Relaxed structures from a DFT study of Mn on Zr's site in ZrO2 (P42/nmc)

They can include metastable forms and reference structures, such as a clean host or a free molecule. Learned potentials proposed many of the starting structures, and made any amorphous part.

A periodic cell (MnO40Zr19, charge +1, net moment 2 μB), relaxed in HSE06:
60
Lattice="3.6008 7.2017 -5.2272 3.6008 7.2017 5.2272 7.2017 -3.6008 -5.2272" pbc="T T T"
O 9.978 2.844 -8.091
O 9.995 6.076 -8.059
O 8.069 4.431 -7.604
Zr 6.324 4.469 -6.591
Zr 9.911 4.489 -6.448
O 6.289 6.238 -5.574
O 9.882 2.618 -5.473
O 6.328 2.782 -5.472
O 9.844 6.367 -5.464
O 13.436 9.934 -5.468
O 7.99 0.904 -4.997
O 8.219 4.494 -4.996
O 11.849 8.027 -4.98
O 7.996 8.135 -4.858
Zr 8.137 -0.881 -3.954
Zr 4.5 6.192 -3.975
Zr 8.071 6.279 -3.955
Zr 8.106 10.01 -3.976
Zr 4.524 2.667 -3.892
Zr 8.102 2.698 -3.922
Zr 11.593 6.304 -3.871
Zr 11.704 9.9 -3.922
O 2.667 2.588 -2.987
O 6.286 5.95 -3.029
O 6.321 10.252 -3.03
O 9.829 9.755 -2.864
O 9.899 2.586 -2.847
O 6.308 2.813 -2.847
O 9.814 6.522 -2.83
O 8.02 0.925 -2.371
O 4.433 4.437 -2.38
O 8.187 4.475 -2.372
O 11.74 8.169 -2.377
O 8.173 11.764 -2.38
O 4.564 0.88 -2.271
O 4.855 8.115 -2.2
O 7.754 8.086 -2.197
Zr 2.682 4.529 -1.362
Zr 6.314 4.507 -1.397
Zr 6.291 11.693 -1.399
Zr 2.705 0.899 -1.308
Zr 6.33 0.917 -1.253
Zr 9.875 4.479 -1.251
Mn 6.303 8.099 -1.306
Zr 9.896 8.115 -1.219
O 6.293 6.646 -0.418
O 6.323 9.554 -0.421
O 2.719 2.76 -0.348
O 6.375 2.665 -0.241
O 9.967 6.232 -0.238
O 4.726 4.588 0.214
O 7.96 4.574 0.247
O 7.882 11.613 0.214
O 1.011 0.864 0.366
O 4.162 8.119 0.407
O 8.451 8.082 0.411
Zr 4.48 6.331 1.334
Zr 8.214 6.297 1.359
O 6.336 6.411 2.242
O 4.442 8.116 2.954

A periodic cell (MnO40Zr19, net moment 3 μB), relaxed in HSE06:
60
Lattice="3.6008 7.2017 -5.2272 3.6008 7.2017 5.2272 7.2017 -3.6008 -5.2272" pbc="T T T"
O 9.95 2.81 -8.112
O 8.111 4.488 -7.549
Zr 10.08 4.49 -6.589
Zr 6.346 4.484 -6.51
O 6.298 6.321 -5.575
O 6.195 2.669 -5.506
O 10.014 2.728 -5.506
O 9.979 6.243 -5.478
O 13.47 9.923 -5.498
O 4.439 4.522 -4.983
O 8.07 4.459 -4.951
O 8.137 0.939 -4.95
O 8.124 8.071 -4.893
O 11.746 8.091 -4.921
Zr 8.173 -0.843 -3.928
Zr 8.105 2.7 -3.869
Zr 4.479 2.755 -3.944
Zr 8.033 6.238 -3.927
Zr 4.521 6.3 -3.944
Zr 11.649 6.329 -3.885
Zr 8.088 9.902 -3.944
Zr 11.705 9.9 -3.918
O 6.275 5.917 -3.053
O 6.331 10.283 -3.053
O 2.678 2.603 -2.966
O 6.385 -1.05 -2.879
O 9.93 2.63 -2.911
O 6.278 2.769 -2.911
O 9.821 6.449 -2.881
O 9.86 9.791 -2.884
O 4.402 4.415 -2.353
O 8.207 11.785 -2.354
O 4.58 0.848 -2.312
O 8.04 0.949 -2.316
O 8.17 4.451 -2.317
O 11.7 8.113 -2.322
O 4.821 8.098 -2.195
O 7.785 8.103 -2.193
Zr 2.702 0.897 -1.407
Zr 6.27 4.49 -1.383
Zr 9.731 8.108 -1.364
Zr 6.34 11.714 -1.384
Zr 2.661 4.516 -1.283
Zr 6.321 0.888 -1.229
Zr 9.889 4.51 -1.229
Mn 6.303 8.099 -0.917
O 6.261 6.305 -0.439
O 6.343 9.894 -0.44
O 2.709 2.677 -0.347
O 6.339 2.677 -0.272
O 9.829 6.358 -0.251
O 4.565 4.477 0.244
O 0.881 0.928 0.334
O 8.062 4.507 0.306
O 4.694 8.116 0.303
O 7.91 8.086 0.304
Zr 4.528 6.245 1.284
Zr 8.16 6.27 1.339
O 6.33 6.396 2.26
O 4.427 8.15 2.915

A periodic cell (MnO40Zr19, charge -1, net moment 4 μB), relaxed in HSE06:
60
Lattice="3.6008 7.2017 -5.2272 3.6008 7.2017 5.2272 7.2017 -3.6008 -5.2272" pbc="T T T"
O 9.978 2.787 -8.101
O 8.166 4.514 -7.54
Zr 6.401 4.483 -6.524
Zr 10.091 4.5 -6.523
O 6.29 6.307 -5.554
O 6.237 2.67 -5.529
O 9.905 2.679 -5.509
O 9.904 6.321 -5.51
O 13.476 9.91 -5.494
O 8.09 8.097 -4.997
O 8.121 0.903 -4.93
O 4.442 4.496 -4.944
O 8.086 4.485 -4.924
O 11.709 8.115 -4.921
Zr 8.214 -0.87 -3.895
Zr 4.522 2.712 -3.945
Zr 8.155 2.702 -3.894
Zr 4.566 6.288 -3.907
Zr 8.122 6.313 -3.925
Zr 11.712 6.314 -3.923
Zr 8.153 9.864 -3.919
Zr 11.777 9.919 -3.915
O 6.344 5.994 -3.013
O 6.385 10.201 -2.997
O 6.404 -1.005 -2.886
O 2.715 2.607 -2.941
O 9.944 2.634 -2.892
O 6.312 2.73 -2.926
O 9.914 6.321 -2.883
O 9.95 9.894 -2.899
O 4.594 0.867 -2.382
O 8.076 8.102 -2.41
O 8.097 0.931 -2.311
O 4.455 4.43 -2.329
O 8.178 4.424 -2.291
O 11.736 8.107 -2.33
O 8.218 11.779 -2.305
O 4.776 8.099 -2.162
Zr 2.771 0.882 -1.371
Zr 6.307 4.519 -1.355
Zr 9.839 8.096 -1.387
Zr 6.349 0.922 -1.281
Zr 2.698 4.492 -1.265
Zr 9.938 4.501 -1.256
Zr 6.368 11.69 -1.346
Mn 6.364 8.093 -0.994
O 6.185 6.307 -0.371
O 2.675 2.665 -0.323
O 6.313 2.697 -0.286
O 9.847 6.337 -0.277
O 6.238 9.888 -0.347
O 7.972 8.083 0.232
O 4.51 4.468 0.281
O 8.072 4.518 0.306
O 0.867 0.906 0.388
O 4.321 8.097 0.417
Zr 4.546 6.251 1.311
Zr 8.207 6.284 1.331
O 6.373 6.357 2.275
O 4.516 8.075 2.984

A periodic cell (MnO40Zr19, charge -2, net moment 5 μB), relaxed in HSE06:
60
Lattice="3.6008 7.2017 -5.2272 3.6008 7.2017 5.2272 7.2017 -3.6008 -5.2272" pbc="T T T"
O 9.901 2.665 -8.141
O 8.13 4.502 -7.549
Zr 9.977 4.518 -6.555
Zr 6.35 4.502 -6.513
O 6.356 2.697 -5.55
O 9.852 2.702 -5.551
O 9.87 6.329 -5.557
O 6.32 6.319 -5.515
O 13.514 9.865 -5.521
O 8.098 8.123 -4.963
O 8.133 0.885 -4.913
O 4.549 4.49 -4.921
O 8.074 4.513 -4.913
O 11.649 8.108 -4.927
Zr 8.11 -0.931 -3.923
Zr 4.477 2.69 -3.922
Zr 8.104 2.698 -3.924
Zr 4.511 6.301 -3.906
Zr 8.099 6.328 -3.922
Zr 11.708 6.293 -3.942
Zr 8.095 9.899 -3.907
Zr 11.704 9.9 -3.917
O 6.311 -0.873 -2.926
O 2.68 2.684 -2.883
O 6.291 2.684 -2.927
O 9.917 2.716 -2.928
O 6.303 6.123 -2.945
O 9.899 6.273 -2.925
O 9.907 9.936 -2.914
O 6.304 10.078 -2.945
O 4.488 8.098 -2.403
O 8.121 8.102 -2.403
O 4.49 0.917 -2.331
O 8.098 0.948 -2.291
O 4.466 4.47 -2.292
O 8.111 4.454 -2.293
O 11.68 8.099 -2.321
O 8.141 11.732 -2.292
Zr 2.705 0.898 -1.314
Zr 6.3 0.946 -1.318
Zr 2.658 4.497 -1.285
Zr 9.909 4.451 -1.317
Zr 6.285 4.567 -1.305
Mn 6.305 8.1 -1.301
Zr 9.833 8.082 -1.326
Zr 6.323 11.633 -1.305
O 2.685 2.678 -0.288
O 6.295 2.734 -0.293
O 9.939 6.269 -0.329
O 6.309 6.271 -0.215
O 6.298 9.929 -0.215
O 0.907 0.875 0.263
O 4.455 4.509 0.306
O 8.156 4.492 0.3
O 4.335 8.101 0.323
O 8.271 8.099 0.323
Zr 4.53 6.307 1.304
Zr 8.102 6.306 1.287
O 6.325 6.315 2.344
O 4.518 8.083 2.896

A periodic cell (MnO40Zr19, charge -3, net moment 4 μB), relaxed in HSE06:
60
Lattice="3.6008 7.2017 -5.2272 3.6008 7.2017 5.2272 7.2017 -3.6008 -5.2272" pbc="T T T"
O 9.912 2.691 -8.164
O 8.11 4.454 -7.544
Zr 9.957 4.524 -6.595
Zr 6.344 4.487 -6.489
O 6.394 2.669 -5.561
O 9.784 2.727 -5.565
O 9.741 6.346 -5.626
O 6.313 6.323 -5.49
O 13.485 9.848 -5.532
O 8.08 8.164 -4.984
O 8.158 0.873 -4.893
O 4.547 4.465 -4.88
O 8.026 4.52 -4.89
O 11.641 8.075 -4.923
Zr 8.081 -0.968 -3.958
Zr 8.139 6.363 -3.959
Zr 4.449 2.599 -3.944
Zr 8.106 2.696 -3.93
Zr 11.815 6.244 -3.911
Zr 4.553 6.264 -3.873
Zr 8.066 9.938 -3.879
Zr 11.708 9.893 -3.916
O 6.295 -0.889 -2.972
O 9.922 6.287 -2.97
O 6.265 2.678 -2.93
O 9.944 2.731 -2.934
O 6.352 6.152 -2.923
O 9.9 9.92 -2.933
O 6.264 10.056 -2.926
O 2.736 2.838 -2.789
O 4.472 0.883 -2.362
O 4.494 8.099 -2.42
O 8.126 8.106 -2.423
O 8.091 0.975 -2.284
O 8.121 4.432 -2.285
O 11.703 8.15 -2.314
O 4.503 4.594 -2.234
O 8.111 11.628 -2.238
Zr 9.858 8.069 -1.363
Zr 2.71 0.897 -1.29
Zr 6.301 0.962 -1.319
Zr 9.912 4.43 -1.319
Zr 2.672 4.511 -1.259
Zr 6.312 4.58 -1.296
Mn 6.312 8.098 -1.342
Zr 6.304 11.62 -1.298
O 10.039 6.247 -0.39
O 2.681 2.674 -0.264
O 6.305 2.748 -0.301
O 6.303 6.301 -0.19
O 6.306 9.898 -0.194
O 0.912 0.835 0.245
O 4.445 4.539 0.347
O 8.149 4.515 0.304
O 4.211 8.137 0.262
O 8.37 8.057 0.263
Zr 8.016 6.337 1.312
Zr 4.572 6.404 1.29
O 6.293 6.171 2.436
O 4.539 8.116 2.874

A periodic cell (MnO40Zr19, charge +2, net moment 1 μB), relaxed in DD-RSH-CAM:
60
Lattice="3.6008 7.2017 -5.2272 3.6008 7.2017 5.2272 7.2017 -3.6008 -5.2272" pbc="T T T"
O 9.967 2.826 -8.083
O 9.995 6.128 -8.008
O 8.071 4.472 -7.58
Zr 6.29 4.439 -6.586
Zr 9.88 4.484 -6.398
O 6.316 6.231 -5.609
O 9.866 2.602 -5.456
O 6.287 2.739 -5.481
O 13.442 9.957 -5.461
O 9.819 6.368 -5.431
O 4.323 4.428 -5.005
O 8.2 4.469 -4.983
O 7.973 0.885 -4.943
O 7.994 8.133 -4.879
O 11.813 8.053 -4.935
Zr 4.509 6.197 -3.961
Zr 8.066 6.28 -3.966
Zr 8.187 10.005 -4.021
Zr 8.111 -0.925 -3.947
Zr 4.528 2.632 -3.887
Zr 8.128 2.686 -3.913
Zr 11.718 9.929 -3.909
Zr 11.584 6.31 -3.823
O 2.674 2.572 -2.985
O 6.286 5.973 -3.021
O 6.318 2.774 -2.854
O 9.884 9.829 -2.893
O 6.347 9.92 -2.886
O 9.907 2.598 -2.836
O 9.808 6.459 -2.783
O 4.439 4.409 -2.389
O 8.177 4.439 -2.374
O 8.127 11.712 -2.403
O 4.578 0.882 -2.273
O 8.093 0.881 -2.344
O 7.925 8.117 -2.283
O 11.727 8.133 -2.33
O 4.739 8.131 -2.242
Mn 6.338 8.499 -1.628
Zr 6.317 4.431 -1.442
Zr 2.693 4.52 -1.365
Zr 2.718 0.912 -1.296
Zr 6.357 0.876 -1.262
Zr 9.869 4.504 -1.277
Zr 6.305 11.782 -1.334
Zr 9.916 8.066 -1.178
O 6.252 6.926 -0.598
O 6.313 9.713 -0.436
O 6.333 2.645 -0.257
O 2.752 2.797 -0.29
O 9.988 6.209 -0.176
O 4.786 4.641 0.196
O 7.927 4.598 0.245
O 1.049 0.858 0.366
O 8.348 8.025 0.384
O 4.115 8.135 0.442
Zr 4.469 6.359 1.346
Zr 8.233 6.274 1.425
O 6.325 6.433 2.178
O 4.447 8.12 2.979

A periodic cell (MnO40Zr19, charge +1, net moment 2 μB), relaxed in DD-RSH-CAM:
60
Lattice="3.6008 7.2017 -5.2272 3.6008 7.2017 5.2272 7.2017 -3.6008 -5.2272" pbc="T T T"
O 9.975 2.84 -8.104
O 8.071 4.433 -7.589
Zr 6.323 4.471 -6.591
Zr 9.906 4.49 -6.445
O 6.291 6.239 -5.581
O 9.883 2.621 -5.486
O 6.328 2.779 -5.486
O 9.845 6.364 -5.473
O 13.438 9.932 -5.482
O 7.986 0.904 -4.984
O 4.28 4.415 -5.003
O 8.223 4.494 -4.982
O 11.844 8.031 -4.968
O 7.996 8.134 -4.853
Zr 8.135 -0.884 -3.953
Zr 4.5 6.196 -3.973
Zr 8.072 6.282 -3.954
Zr 8.106 10.006 -3.974
Zr 4.521 2.669 -3.893
Zr 8.103 2.698 -3.922
Zr 11.597 6.304 -3.872
Zr 11.704 9.9 -3.922
O 2.668 2.587 -2.991
O 6.287 5.949 -3.034
O 6.32 10.253 -3.036
O 9.899 2.581 -2.861
O 6.308 2.818 -2.861
O 9.833 9.76 -2.877
O 6.391 -1.127 -2.842
O 9.817 6.523 -2.84
O 8.024 0.925 -2.358
O 4.436 4.437 -2.371
O 8.183 4.475 -2.358
O 11.738 8.167 -2.363
O 8.17 11.763 -2.371
O 4.563 0.882 -2.264
O 4.837 8.116 -2.205
O 7.772 8.086 -2.202
Zr 2.683 4.528 -1.362
Zr 6.313 4.502 -1.4
Zr 6.293 11.698 -1.402
Zr 2.704 0.899 -1.308
Zr 6.33 0.917 -1.252
Zr 9.876 4.48 -1.252
Mn 6.303 8.099 -1.306
Zr 9.901 8.113 -1.217
O 2.717 2.759 -0.355
O 6.293 6.628 -0.414
O 6.323 9.572 -0.416
O 6.373 2.667 -0.255
O 9.966 6.235 -0.247
O 4.727 4.585 0.224
O 7.965 4.569 0.26
O 1.011 0.865 0.371
O 4.161 8.118 0.413
O 8.452 8.084 0.416
Zr 4.483 6.33 1.333
Zr 8.209 6.297 1.357
O 6.335 6.411 2.237
O 4.442 8.114 2.962

A periodic cell (MnO40Zr19, net moment 3 μB), relaxed in DD-RSH-CAM:
60
Lattice="3.6008 7.2017 -5.2272 3.6008 7.2017 5.2272 7.2017 -3.6008 -5.2272" pbc="T T T"
O 9.95 2.814 -8.125
O 8.106 4.489 -7.54
Zr 10.073 4.493 -6.599
Zr 6.346 4.477 -6.509
O 6.299 6.318 -5.583
O 6.188 2.663 -5.522
O 10.02 2.735 -5.523
O 9.984 6.238 -5.489
O 13.47 9.918 -5.515
O 4.439 4.522 -4.977
O 8.145 0.94 -4.937
O 8.062 4.458 -4.937
O 8.127 8.072 -4.879
O 11.734 8.094 -4.908
Zr 8.175 -0.843 -3.928
Zr 8.104 2.699 -3.865
Zr 4.482 2.756 -3.948
Zr 8.034 6.239 -3.928
Zr 4.52 6.298 -3.948
Zr 11.645 6.332 -3.886
Zr 8.088 9.903 -3.949
Zr 11.705 9.901 -3.916
O 6.274 5.917 -3.06
O 6.333 10.283 -3.06
O 2.677 2.602 -2.975
O 6.389 -1.05 -2.888
O 9.93 2.629 -2.923
O 6.279 2.77 -2.924
O 9.819 6.449 -2.887
O 9.858 9.786 -2.898
O 4.576 0.844 -2.3
O 8.042 0.95 -2.305
O 4.399 4.412 -2.348
O 8.167 4.451 -2.307
O 11.705 8.112 -2.313
O 8.209 11.788 -2.348
O 4.819 8.101 -2.178
O 7.789 8.099 -2.176
Zr 2.704 0.898 -1.402
Zr 6.264 4.496 -1.391
Zr 9.738 8.107 -1.372
Zr 6.344 11.705 -1.392
Zr 2.662 4.521 -1.281
Zr 6.32 0.887 -1.227
Zr 9.889 4.51 -1.227
Mn 6.303 8.1 -0.905
O 2.707 2.68 -0.355
O 6.26 6.3 -0.442
O 6.346 9.9 -0.443
O 6.339 2.681 -0.287
O 9.826 6.362 -0.261
O 0.878 0.926 0.347
O 4.565 4.476 0.25
O 8.074 4.506 0.319
O 4.699 8.116 0.316
O 7.905 8.084 0.317
Zr 4.524 6.242 1.278
Zr 8.164 6.268 1.342
O 6.328 6.397 2.252
O 4.432 8.154 2.928

A periodic cell (MnO40Zr19, charge -1, net moment 4 μB), relaxed in DD-RSH-CAM:
60
Lattice="3.6008 7.2017 -5.2272 3.6008 7.2017 5.2272 7.2017 -3.6008 -5.2272" pbc="T T T"
O 9.977 2.786 -8.113
O 8.166 4.516 -7.528
Zr 6.402 4.482 -6.524
Zr 10.092 4.501 -6.526
O 6.292 6.307 -5.565
O 6.233 2.669 -5.543
O 9.908 2.682 -5.521
O 9.908 6.319 -5.521
O 13.473 9.907 -5.506
O 8.089 8.097 -4.984
O 8.127 0.904 -4.916
O 4.439 4.495 -4.932
O 8.082 4.484 -4.911
O 11.702 8.117 -4.907
Zr 8.214 -0.871 -3.895
Zr 4.523 2.71 -3.945
Zr 8.156 2.702 -3.891
Zr 4.564 6.287 -3.909
Zr 8.122 6.312 -3.926
Zr 11.713 6.316 -3.924
Zr 8.154 9.865 -3.919
Zr 11.777 9.92 -3.914
O 2.716 2.603 -2.952
O 6.343 5.992 -3.022
O 6.386 10.202 -3.005
O 6.405 -1.001 -2.898
O 9.946 2.631 -2.904
O 6.313 2.729 -2.939
O 9.915 6.324 -2.896
O 9.953 9.894 -2.912
O 4.593 0.866 -2.37
O 8.083 8.103 -2.398
O 8.099 0.931 -2.299
O 4.456 4.428 -2.318
O 8.178 4.424 -2.28
O 11.739 8.105 -2.318
O 8.219 11.782 -2.295
O 4.766 8.1 -2.154
Zr 2.769 0.882 -1.372
Zr 6.306 4.522 -1.357
Zr 9.842 8.096 -1.389
Zr 6.349 0.922 -1.28
Zr 2.699 4.493 -1.262
Zr 9.937 4.499 -1.255
Zr 6.37 11.687 -1.348
Mn 6.356 8.094 -0.99
O 6.185 6.301 -0.381
O 6.239 9.895 -0.356
O 2.673 2.664 -0.333
O 6.309 2.7 -0.301
O 9.841 6.336 -0.29
O 7.967 8.084 0.244
O 4.509 4.468 0.293
O 8.078 4.518 0.32
O 0.867 0.905 0.397
O 4.329 8.097 0.42
Zr 4.547 6.249 1.31
Zr 8.207 6.286 1.331
O 6.373 6.36 2.264
O 4.516 8.076 2.994

A periodic cell (MnO40Zr19, charge -2, net moment 5 μB), relaxed in DD-RSH-CAM:
60
Lattice="3.6008 7.2017 -5.2272 3.6008 7.2017 5.2272 7.2017 -3.6008 -5.2272" pbc="T T T"
O 9.898 2.656 -8.155
O 8.133 4.507 -7.535
Zr 9.978 4.518 -6.552
Zr 6.35 4.501 -6.51
O 6.357 2.695 -5.561
O 9.852 2.702 -5.561
O 9.869 6.33 -5.569
O 6.325 6.319 -5.525
O 13.519 9.862 -5.536
O 8.094 8.123 -4.958
O 8.134 0.884 -4.9
O 4.556 4.493 -4.905
O 8.073 4.514 -4.9
O 11.64 8.11 -4.913
Zr 8.11 -0.935 -3.923
Zr 4.473 2.691 -3.923
Zr 8.104 2.698 -3.923
Zr 4.509 6.303 -3.905
Zr 8.099 6.332 -3.921
Zr 11.712 6.294 -3.943
Zr 8.097 9.896 -3.905
Zr 11.705 9.9 -3.918
O 6.308 -0.865 -2.941
O 2.68 2.681 -2.889
O 6.289 2.683 -2.941
O 9.918 2.717 -2.941
O 6.303 6.136 -2.948
O 9.902 6.265 -2.941
O 9.911 9.946 -2.927
O 6.304 10.065 -2.948
O 4.478 8.097 -2.402
O 8.13 8.103 -2.402
O 4.491 0.921 -2.322
O 8.1 0.949 -2.281
O 4.466 4.469 -2.279
O 8.11 4.453 -2.281
O 11.676 8.095 -2.307
O 8.141 11.733 -2.279
Zr 2.704 0.899 -1.315
Zr 6.301 0.947 -1.32
Zr 2.657 4.498 -1.283
Zr 9.909 4.451 -1.321
Zr 6.286 4.569 -1.308
Mn 6.305 8.1 -1.302
Zr 9.831 8.081 -1.324
Zr 6.323 11.63 -1.307
O 2.682 2.68 -0.297
O 6.289 2.738 -0.307
O 9.94 6.269 -0.342
O 6.309 6.262 -0.216
O 6.298 9.938 -0.216
O 0.91 0.874 0.269
O 4.448 4.506 0.322
O 8.166 4.489 0.313
O 4.347 8.101 0.326
O 8.259 8.099 0.326
Zr 4.534 6.307 1.305
Zr 8.099 6.305 1.285
O 6.327 6.319 2.338
O 4.517 8.079 2.905

A periodic cell (MnO40Zr19, charge +2, net moment 1 μB), relaxed in HSE06:
60
Lattice="3.6008 7.2017 -5.2272 3.6008 7.2017 5.2272 7.2017 -3.6008 -5.2272" pbc="T T T"
O 9.968 2.826 -8.076
O 10.005 6.126 -7.996
O 8.073 4.465 -7.594
Zr 6.292 4.437 -6.592
Zr 9.891 4.484 -6.407
O 6.301 6.226 -5.6
O 6.283 2.742 -5.463
O 13.44 9.96 -5.453
O 9.871 2.602 -5.447
O 9.822 6.372 -5.42
O 7.976 0.888 -4.963
O 4.314 4.419 -5.015
O 8.196 4.471 -4.999
O 11.833 8.046 -4.956
O 7.981 8.131 -4.876
Zr 4.508 6.19 -3.966
Zr 8.063 6.276 -3.968
Zr 8.181 10.011 -4.017
Zr 8.118 -0.916 -3.948
Zr 4.534 2.634 -3.878
Zr 8.128 2.689 -3.919
Zr 11.711 9.924 -3.91
Zr 11.576 6.314 -3.824
O 2.672 2.579 -2.979
O 6.284 5.965 -3.019
O 9.875 9.812 -2.872
O 6.346 9.935 -2.893
O 9.911 2.607 -2.825
O 6.322 2.771 -2.839
O 9.802 6.459 -2.772
O 8.091 0.885 -2.364
O 4.441 4.41 -2.397
O 8.179 4.445 -2.386
O 11.721 8.136 -2.352
O 8.127 11.711 -2.412
O 4.58 0.881 -2.277
O 7.883 8.115 -2.259
O 4.778 8.12 -2.226
Mn 6.339 8.493 -1.622
Zr 2.69 4.527 -1.374
Zr 6.321 4.451 -1.428
Zr 2.72 0.911 -1.29
Zr 6.36 0.88 -1.262
Zr 9.87 4.508 -1.278
Zr 6.304 11.779 -1.34
Zr 9.901 8.072 -1.186
O 6.269 6.919 -0.581
O 6.32 9.675 -0.446
O 2.75 2.802 -0.289
O 6.336 2.643 -0.24
O 9.984 6.212 -0.169
O 4.79 4.644 0.19
O 7.92 4.599 0.234
O 1.05 0.86 0.365
O 8.337 8.023 0.377
O 4.121 8.14 0.429
Zr 4.476 6.365 1.34
Zr 8.234 6.271 1.426
O 6.326 6.421 2.195
O 4.45 8.129 2.971

A periodic cell (MnO40Zr19, charge -3, net moment 4 μB), relaxed in HSE06:
60
Lattice="3.6008 7.2017 -5.2272 3.6008 7.2017 5.2272 7.2017 -3.6008 -5.2272" pbc="T T T"
O 9.873 2.704 -8.157
O 8.083 4.528 -7.551
Zr 9.944 4.553 -6.622
Zr 6.321 4.474 -6.446
O 9.6 6.364 -5.71
O 6.348 2.619 -5.54
O 9.822 2.777 -5.543
O 6.361 6.33 -5.481
O 13.479 9.811 -5.525
O 8.072 8.225 -5.007
O 8.189 0.905 -4.891
O 7.983 4.493 -4.874
O 11.612 8.05 -4.949
O 4.622 4.453 -4.793
Zr 8.07 -0.996 -4.014
Zr 4.485 2.495 -4.031
Zr 8.149 6.397 -4.012
Zr 11.708 9.886 -3.955
Zr 8.107 2.7 -3.898
Zr 4.565 6.241 -3.815
Zr 11.901 6.28 -3.839
Zr 8.061 9.967 -3.813
O 6.292 -0.884 -3.034
O 9.922 6.269 -3.032
O 6.222 2.679 -2.905
O 9.979 2.727 -2.914
O 6.4 6.202 -2.902
O 9.942 9.921 -2.925
O 6.22 10.007 -2.912
O 2.848 2.879 -2.776
O 4.442 0.834 -2.39
O 4.483 8.087 -2.442
O 8.146 8.119 -2.445
O 8.076 1.018 -2.289
O 8.13 4.371 -2.276
O 11.727 8.091 -2.339
O 4.521 4.765 -2.128
O 8.089 11.466 -2.134
Zr 9.876 8.04 -1.383
Mn 6.316 8.093 -1.402
Zr 2.706 0.896 -1.26
Zr 6.272 0.992 -1.337
Zr 9.937 4.399 -1.335
Zr 6.349 4.601 -1.294
Zr 6.258 11.594 -1.299
Zr 2.685 4.529 -1.224
O 10.189 6.231 -0.476
O 2.628 2.675 -0.263
O 6.323 2.779 -0.291
O 6.278 6.311 -0.17
O 6.338 9.882 -0.181
O 0.922 0.78 0.222
O 8.37 7.942 0.228
O 4.215 8.244 0.223
O 8.194 4.535 0.291
O 4.381 4.548 0.426
Zr 4.533 6.505 1.208
Zr 7.929 6.292 1.391
O 6.178 6.141 2.453
O 4.565 8.164 2.844

A periodic cell (MnO40Zr19, charge +2, net moment 1 μB), relaxed in DD-RSH-CAM:
60
Lattice="3.6008 7.2017 -5.2272 3.6008 7.2017 5.2272 7.2017 -3.6008 -5.2272" pbc="T T T"
O 9.97 2.846 -8.1
O 9.997 6.068 -8.051
O 8.054 4.477 -7.595
Zr 6.3 4.473 -6.558
Zr 9.892 4.496 -6.426
O 6.296 6.255 -5.559
O 9.851 2.625 -5.476
O 6.293 2.748 -5.488
O 9.829 6.366 -5.457
O 13.443 9.952 -5.484
O 7.977 0.904 -5.009
O 4.306 4.47 -5.019
O 8.194 4.493 -4.993
O 11.864 8.009 -4.989
O 7.975 8.137 -4.844
Zr 4.506 6.256 -3.974
Zr 11.72 9.859 -3.951
Zr 8.115 10.029 -3.992
Zr 8.14 -0.861 -3.946
Zr 8.105 2.699 -3.926
Zr 4.465 2.808 -3.856
Zr 8.058 6.283 -3.948
Zr 11.596 6.277 -3.88
O 2.656 2.607 -2.968
O 6.278 5.97 -3.001
O 6.324 10.237 -3.017
O 9.904 2.566 -2.861
O 6.297 2.849 -2.881
O 9.853 9.763 -2.895
O 9.835 6.504 -2.839
O 8.014 0.941 -2.386
O 4.426 4.426 -2.393
O 8.197 4.475 -2.364
O 11.75 8.171 -2.391
O 8.176 11.752 -2.388
O 4.573 0.891 -2.285
O 4.851 8.117 -2.194
O 7.823 8.077 -2.168
Zr 6.331 4.472 -1.422
Zr 6.295 11.726 -1.427
Zr 2.723 0.906 -1.302
Zr 6.321 0.899 -1.271
Zr 2.688 4.537 -1.346
Mn 6.325 8.119 -1.32
Zr 9.966 8.116 -1.301
Zr 9.888 4.513 -1.25
O 6.398 6.695 -0.37
O 6.421 9.545 -0.38
O 6.354 2.645 -0.268
O 2.734 2.777 -0.341
O 9.924 6.266 -0.223
O 4.739 4.62 0.196
O 7.951 4.531 0.252
O 1.006 0.901 0.365
O 4.155 8.109 0.398
O 8.392 8.076 0.427
Zr 4.484 6.34 1.35
Zr 8.172 6.15 1.43
O 6.327 6.404 2.267
O 4.45 8.11 2.955

A periodic cell (MnO40Zr19, charge -3, net moment 4 μB), relaxed in DD-RSH-CAM:
60
Lattice="3.6008 7.2017 -5.2272 3.6008 7.2017 5.2272 7.2017 -3.6008 -5.2272" pbc="T T T"
O 9.871 2.683 -8.175
O 8.091 4.534 -7.536
Zr 9.943 4.552 -6.615
Zr 6.321 4.471 -6.444
O 9.592 6.365 -5.72
O 6.348 2.62 -5.554
O 9.807 2.774 -5.56
O 6.362 6.329 -5.495
O 13.481 9.811 -5.545
O 8.065 8.225 -4.993
O 8.195 0.903 -4.879
O 7.969 4.493 -4.86
O 11.611 8.05 -4.937
O 4.637 4.456 -4.786
Zr 8.072 -0.998 -4.017
Zr 4.48 2.503 -4.025
Zr 8.15 6.396 -4.012
Zr 11.707 9.881 -3.955
Zr 8.109 2.701 -3.898
Zr 4.564 6.24 -3.817
Zr 11.896 6.271 -3.834
Zr 8.062 9.971 -3.815
O 6.295 -0.868 -3.039
O 9.919 6.245 -3.041
O 6.227 2.655 -2.921
O 9.976 2.753 -2.933
O 6.395 6.213 -2.916
O 9.943 9.944 -2.944
O 6.225 9.997 -2.925
O 2.846 2.889 -2.785
O 4.443 0.839 -2.38
O 4.459 8.089 -2.44
O 8.171 8.113 -2.441
O 8.084 1.019 -2.278
O 8.12 4.37 -2.262
O 11.716 8.086 -2.326
O 4.524 4.771 -2.12
O 8.085 11.467 -2.128
Zr 9.877 8.04 -1.375
Mn 6.319 8.092 -1.412
Zr 2.71 0.897 -1.255
Zr 6.277 0.99 -1.344
Zr 9.931 4.403 -1.345
Zr 6.346 4.602 -1.29
Zr 6.257 11.593 -1.294
Zr 2.684 4.533 -1.224
O 10.186 6.23 -0.481
O 2.627 2.678 -0.275
O 6.322 2.779 -0.309
O 6.282 6.293 -0.168
O 6.336 9.899 -0.18
O 0.927 0.782 0.235
O 8.371 7.95 0.246
O 4.205 8.235 0.237
O 8.201 4.533 0.308
O 4.37 4.548 0.432
Zr 4.544 6.501 1.218
Zr 7.942 6.292 1.394
O 6.19 6.138 2.442
O 4.567 8.159 2.856
